Relaxed structures: Zr6CN3

A uniaxial stress strained Zr6CN3 along [0001]. Positive strain is tensile. The atoms and the rest of the lattice relaxed, so that the only stress is the imposed one.

Zr6CN3 (R3), +0.75% uniaxial strain along [0001], relaxed in PBE:
{"group": "R3", "cell": {"a": 5.67, "c": 15.953}, "sites": [["C", "3a", 0, 0, 0.6605], ["N", "3a", 0, 0, 0.1616], ["N", "3a", 0, 0, 0.3391], ["N", "3a", 0, 0, 0.8386], ["Zr", "9b", 0.0076, 0.6669, 0.4164], ["Zr", "9b", 0.0124, 0.3418, 0.917]]}

Zr6CN3 (R3), +1.5% uniaxial strain along [0001], relaxed in PBE:
{"group": "R3", "cell": {"a": 5.66, "c": 16.072}, "sites": [["C", "3a", 0, 0, 0.3393], ["N", "3a", 0, 0, 0.1616], ["N", "3a", 0, 0, 0.6611], ["N", "3a", 0, 0, 0.8382], ["Zr", "9b", 0.0002, 0.6744, 0.2503], ["Zr", "9b", 0.0038, 0.3247, 0.7496]]}

Zr6CN3 (R3), +2.25% uniaxial strain along [0001], relaxed in PBE:
{"group": "R3", "cell": {"a": 5.65, "c": 16.191}, "sites": [["C", "3a", 0, 0, 0.6609], ["N", "3a", 0, 0, 0.162], ["N", "3a", 0, 0, 0.3387], ["N", "3a", 0, 0, 0.8383], ["Zr", "9b", 0.0078, 0.6669, 0.4163], ["Zr", "9b", 0.0124, 0.342, 0.917]]}

Zr6CN3 (R3), +2.25% uniaxial strain along [0001], other dimensions held, relaxed in PBE:
{"group": "R3", "cell": {"a": 5.68, "c": 16.191}, "sites": [["C", "3a", 0, 0, 0.3392], ["N", "3a", 0, 0, 0.1616], ["N", "3a", 0, 0, 0.6611], ["N", "3a", 0, 0, 0.8381], ["Zr", "9b", 0.0002, 0.6749, 0.2504], ["Zr", "9b", 0.0037, 0.3243, 0.7496]]}
